Relaxed structures: ScInN2

Films of ScInN2 with (11-20) faces were cut to different thicknesses. Each has the bulk's composition, and bare surfaces. Indices refer to the conventional cell of the ordered crystal (R-3m). On the cubic axes of the simpler crystal in which Sc and In aren't told apart, (11-20) is of the type {110}. The in-plane lattice was held at the bulk's, and all atoms relaxed.

The (11-20) surface of ScInN2 (R-3m), 4.9 Å film, relaxed in PBE (Quantum ESPRESSO):
12
Lattice="5.5816 -0.0002 0 -1.9306 5.3483 0 0 0 16.2858" pbc="T T F"
In 2.791 0 6.466
N 0.892 1.315 6.572
Sc -0.965 2.674 6.629
N 2.759 4.033 6.572
Sc 0 0 8.143
N 3.873 1.428 8.143
In 1.825 2.674 8.143
N -0.222 3.92 8.143
N 0.892 1.315 9.714
Sc -0.965 2.674 9.656
N 2.759 4.033 9.714
In 2.791 0 9.82

The (11-20) surface of ScInN2 (R-3m), 6.6 Å film, relaxed in PBE (Quantum ESPRESSO):
16
Lattice="5.5816 -0.0002 0 -1.9306 5.3483 0 0 0 17.9286" pbc="T T F"
In 2.791 0 6.564
N 0.856 1.315 6.572
N 2.795 4.033 6.572
Sc -0.965 2.674 6.677
Sc 0 0 7.999
In 1.825 2.674 8.003
N 3.795 1.373 8.062
N -0.144 3.975 8.062
In 2.791 0 9.926
N 0.822 1.301 9.866
Sc -0.965 2.674 9.93
N 2.829 4.047 9.866
Sc 0 0 11.251
N 3.76 1.359 11.357
In 1.825 2.674 11.365
N -0.11 3.989 11.357

The (11-20) surface of ScInN2 (R-3m), 8.2 Å film, relaxed in PBE (Quantum ESPRESSO):
20
Lattice="5.5816 -0.0002 0 -1.9306 5.3483 0 0 0 19.5715" pbc="T T F"
In 2.791 0 6.509
N 0.874 1.311 6.571
N 2.777 4.037 6.571
Sc -0.965 2.674 6.661
Sc 0 0 8.061
N 3.832 1.392 8.1
In 1.825 2.674 8.065
N -0.181 3.956 8.1
In 2.791 0 9.786
N 0.9 1.323 9.786
Sc -0.965 2.674 9.786
N 2.751 4.026 9.786
Sc 0 0 11.51
N 3.832 1.392 11.471
In 1.825 2.674 11.507
N -0.181 3.956 11.471
Sc -0.965 2.674 12.911
N 0.874 1.311 13.001
N 2.777 4.037 13.001
In 2.791 0 13.062

The (11-20) surface of ScInN2 (R-3m), 9.9 Å film, relaxed in PBE (Quantum ESPRESSO):
24
Lattice="5.5816 -0.0002 0 -1.9306 5.3483 0 0 0 21.2144" pbc="T T F"
In 2.791 0 6.535
N 0.868 1.313 6.575
N 2.783 4.035 6.575
Sc -0.965 2.674 6.675
Sc 0 0 8.025
In 1.825 2.674 8.038
N 3.81 1.378 8.078
N -0.159 3.97 8.078
In 2.791 0 9.818
N 0.855 1.317 9.826
N 2.796 4.031 9.826
Sc -0.965 2.674 9.869
Sc 0 0 11.346
N 3.761 1.356 11.388
In 1.825 2.674 11.396
N -0.11 3.992 11.388
N 0.806 1.296 13.137
N 2.844 4.052 13.137
In 2.791 0 13.177
Sc -0.965 2.674 13.189
Sc 0 0 14.54
N 3.748 1.361 14.639
N -0.098 3.987 14.639
In 1.825 2.674 14.679
